Relaxed structures: Ti3Pt

Shear strain was applied to Ti3Pt between [110] and [001]. The strain is the decrease of the right angle between them, in hundredths of a radian. Only the atoms relaxed in the strained cells.

Ti3Pt (Pm-3n), +0.75% shear strain between [110] and [001], relaxed in r2SCAN (VASP):
{"group": "C2/c", "cell": {"a": 7.107, "b": 7.107, "c": 5.026, "beta": 90.43}, "sites": [["Pt", "4d", 0.25, 0.25, 0.5], ["Ti", "4e", 0, 0.4994, 0.25], ["Ti", "8f", 0.125, 0.125, 0.0006]]}

Ti3Pt (Pm-3n), +0.75% shear strain between [110] and [001], relaxed in PBEsol (VASP):
{"group": "C2/c", "cell": {"a": 7.038, "b": 7.038, "c": 4.977, "beta": 90.43}, "sites": [["Pt", "4d", 0.25, 0.25, 0.5], ["Ti", "4e", 0, 0.4996, 0.25], ["Ti", "8f", 0.125, 0.125, 0.0004]]}

Ti3Pt (Pm-3n), +1.5% shear strain between [110] and [001], relaxed in r2SCAN (VASP):
{"group": "C2/c", "cell": {"a": 7.108, "b": 7.107, "c": 5.026, "beta": 90.86}, "sites": [["Pt", "4d", 0.25, 0.25, 0.5], ["Ti", "4e", 0, 0.4988, 0.25], ["Ti", "8f", 0.125, 0.125, 0.0012]]}

Ti3Pt (Pm-3n), +1.5% shear strain between [110] and [001], relaxed in PBEsol (VASP):
{"group": "C2/c", "cell": {"a": 7.038, "b": 7.038, "c": 4.977, "beta": 90.86}, "sites": [["Pt", "4d", 0.25, 0.25, 0.5], ["Ti", "4e", 0, 0.4992, 0.25], ["Ti", "8f", 0.125, 0.125, 0.0008]]}

Ti3Pt (Pm-3n), +2.25% shear strain between [110] and [001], relaxed in r2SCAN (VASP):
{"group": "C2/c", "cell": {"a": 7.108, "b": 7.107, "c": 5.026, "beta": 91.29}, "sites": [["Pt", "4d", 0.25, 0.25, 0.5], ["Ti", "4e", 0, 0.0018, 0.25], ["Ti", "8f", 0.1249, 0.3749, 0.0018]]}

Ti3Pt (Pm-3n), +2.25% shear strain between [110] and [001], relaxed in PBEsol (VASP):
{"group": "C2/c", "cell": {"a": 7.039, "b": 7.038, "c": 4.977, "beta": 91.29}, "sites": [["Pt", "4d", 0.25, 0.25, 0.5], ["Ti", "4e", 0, 0.0013, 0.25], ["Ti", "8f", 0.125, 0.375, 0.0013]]}
